Ce2RuAlO6 (I4/m)

This crystal was derived from La2RuAlO6 (I4/m; itself made from LaAlO3 by substitution) by replacing La by Ce.

We optimised the atoms and lattice with plane-wave PBE in our DFT code, keeping the symmetry. For comparison we relaxed it with the machine-learned potential MACE-MPA-0.

Computing times, on virtual CPUs of a shared Intel Xeon (Granite Rapids) server
Method | k-points | One run
PBE (our DFT code) | 8×8×8 | 2.5 min on 2 CPUs
MACE-MPA-0 | n/a | under 1 s on 1 CPU
One run is the wall time to compute the 10-atom cell from scratch, at fixed geometry with those k-points, plus any analysis of its bands, orbitals and charges, which differs between methods.

A machine-learned potential finds that this structure, once disturbed, distorts and gains at least 59 meV per atom. The density of states is a broadened average over interpolated bands, and can be 20% or more from the value at the Fermi level itself. The orbitals' densities at the program's own Fermi level add up to more than the PBE density of states. Two such values in three are over 10% too low, and some by half. PBE often misses the gap of magnetic compounds like this one. The spins were started parallel, and another order may lie lower.

Property | PBE | MACE-MPA-0
Formation energy (eV/atom) | −2.608 | −2.765
Spin moment per atom (μB) | 0.10 | n/a
Volume per atom (Å³) | 11.50 | 11.56
Density of states at E_F (states/eV per atom) | 0.88 | n/a

It has no band gap in PBE, and the states at the Fermi level are mainly Ce f. In GPAW, PBE gives a density of states at E_F of 1.05 states/eV per atom. The hybrid HSE03 in our DFT code has no result, as its electronic state failed the program's own checks.

At 0 K, MACE-MPA-0 finds it unstable, with imaginary vibration at the zone centre (down to 149i cm⁻¹).

The crystal is tetragonal (I4/m). Its primitive cell in extended XYZ format, in Å:
10
Lattice="3.9307 0 3.824 3.9307 0 -3.824 -3.9307 3.824 0" pbc="T T T"
O 3.931 0.52 2.004
O 0 3.304 -2.004
O 0 1.82 0.52
O 3.931 2.004 -0.52
O 5.982 0 0
O 1.88 0 0
Al 0 0 0
Ru 3.931 0 0
Ce 1.965 1.912 1.912
Ce 1.965 1.912 -1.912